Relaxed structures: NbWO4

In NbWO4, every Nb atom was replaced by V or Ta. Each began in the structure of NbWO4, and the atoms and the lattice relaxed within its symmetry.

VWO4 (Pmn21), held on the lattice of NbWO4, spin-polarized, relaxed in PBE (VASP):
{"group": "Pmn2_1", "cell": {"a": 2.799, "b": 10.0, "c": 4.991}, "sites": [["O", "2a", 0, 0.022, 0.6926], ["O", "2a", 0, 0.2284, 0.2852], ["O", "2a", 0, 0.5204, 0.7106], ["O", "2a", 0, 0.7269, 0.2916], ["V", "2a", 0, 0.8909, 0.9958], ["W", "2a", 0, 0.3618, 0.0242]]}
